Relaxed structures: NaLiCl2

Films of NaLiCl2 with (110) faces were cut to different thicknesses. Each has the bulk's composition, and bare surfaces. Indices refer to the conventional cell of the ordered crystal (P4/mmm). On the cubic axes of the simpler crystal in which Li and Na aren't told apart, (110) is of the type {100}. The in-plane lattice was held at the bulk's, and all atoms relaxed.

The (110) surface of NaLiCl2 (P4/mmm), 5.4 Å film, relaxed in PBEsol (GPAW):
8
Lattice="5.3648 0 0 0 5.3687 0 0 0 15.6843" pbc="T T F"
Cl 2.682 2.684 6.372
Cl 0 0 6.544
Na 2.682 0 6.523
Li 0 2.684 6.747
Li 0 0 8.937
Cl 0 2.684 9.141
Na 2.682 2.684 9.161
Cl 2.682 0 9.312

The (110) surface of NaLiCl2 (P4/mmm), 8.1 Å film, relaxed in PBEsol (GPAW):
12
Lattice="5.3648 0 0 0 5.3687 0 0 0 18.3686" pbc="T T F"
Na 2.682 0 6.445
Cl 2.682 2.684 6.364
Cl 0 0 6.646
Li 0 2.684 6.753
Li 0 0 9.184
Cl 2.682 0 9.184
Cl 0 2.684 9.184
Na 2.682 2.684 9.184
Li 0 2.684 11.616
Cl 0 0 11.723
Na 2.682 0 11.923
Cl 2.682 2.684 12.005

The (110) surface of NaLiCl2 (P4/mmm), 10.7 Å film, relaxed in PBEsol (GPAW):
16
Lattice="5.3648 0 0 0 5.3687 0 0 0 21.053" pbc="T T F"
Cl 2.682 2.684 6.348
Na 2.682 0 6.436
Cl 0 0 6.658
Li 0 2.684 6.804
Na 2.682 2.684 9.13
Li 0 0 9.16
Cl 2.682 0 9.183
Cl 0 2.684 9.237
Cl 0 0 11.816
Na 2.682 0 11.923
Li 0 2.684 11.893
Cl 2.682 2.684 11.87
Li 0 0 14.249
Cl 0 2.684 14.395
Na 2.682 2.684 14.617
Cl 2.682 0 14.705

The (110) surface of NaLiCl2 (P4/mmm), 13.4 Å film, relaxed in PBEsol (GPAW):
20
Lattice="5.3648 0 0 0 5.3687 0 0 0 23.7373" pbc="T T F"
Cl 2.682 2.684 6.346
Na 2.682 0 6.425
Cl 0 0 6.675
Li 0 2.684 6.813
Na 2.682 2.684 9.125
Li 0 0 9.197
Cl 2.682 0 9.165
Cl 0 2.684 9.251
Cl 0 0 11.869
Na 2.682 0 11.869
Li 0 2.684 11.869
Cl 2.682 2.684 11.869
Li 0 0 14.54
Cl 0 2.684 14.487
Cl 2.682 0 14.572
Na 2.682 2.684 14.612
Li 0 2.684 16.924
Cl 0 0 17.062
Na 2.682 0 17.313
Cl 2.682 2.684 17.391
